Hexagonal Na2ReSe4 from first principles

This crystal was built from Na2OsO4 (P-62m) by replacing O by Se, then replacing Os by Re.

We optimised the atoms and lattice with plane-wave PBE in GPAW, keeping the symmetry. For comparison we relaxed it with the machine-learned potential MACE-MPA-0.

Computing times, on virtual CPUs of a shared server
Method | k-points | One run
PBE (GPAW) | 3×3×10 | 3.2 min on 8 CPUs
r2SCAN (VASP) | 3×3×10 | not given
MACE-MPA-0 | n/a | under 1 s on 1 CPU
One run is the wall time to compute the 21-atom cell from scratch, at fixed geometry with those k-points, plus any analysis of its bands, orbitals and charges, which differs between methods.

A machine-learned potential finds that this structure, once disturbed, distorts and gains at least 78 meV per atom. The density of states is a broadened average over interpolated bands, and can be 20% or more from the value at the Fermi level itself.

data_Na2ReSe4
_symmetry_space_group_name_H-M 'P-62m'
_symmetry_Int_Tables_number 189
_cell_length_a 12.947
_cell_length_b 12.947
_cell_length_c 3.349
_cell_angle_alpha 90
_cell_angle_beta 90
_cell_angle_gamma 120
loop_
_atom_site_label
_atom_site_fract_x
_atom_site_fract_y
_atom_site_fract_z
Se1 0 0.1894 0.5
Se2 0 0.4771 0.5
Se3 0.2234 0.436 0
Na1 0 0 0
Na2 0.3333 0.6667 0.5
Na3 0 0.7262 0.5
Re1 0 0.341 0

At 0 K, MACE-MPA-0 finds it unstable, with imaginary vibration at the zone centre (down to 50i cm⁻¹).

Property | Method and value
Formation energy (eV/atom) | PBE gives −0.409, MACE-MPA-0 gives −0.439
Volume per atom (Å³) | PBE gives 23.15, MACE-MPA-0 gives 23.57
Density of states within 0.4 eV of E_F (states/eV per atom) | PBE gives 0.61

It has no band gap in PBE, and the states at the Fermi level are mainly Re d and Se p. Local-orbital PBE in the program CP2K has no result, as its relaxation didn't settle in 14 steps.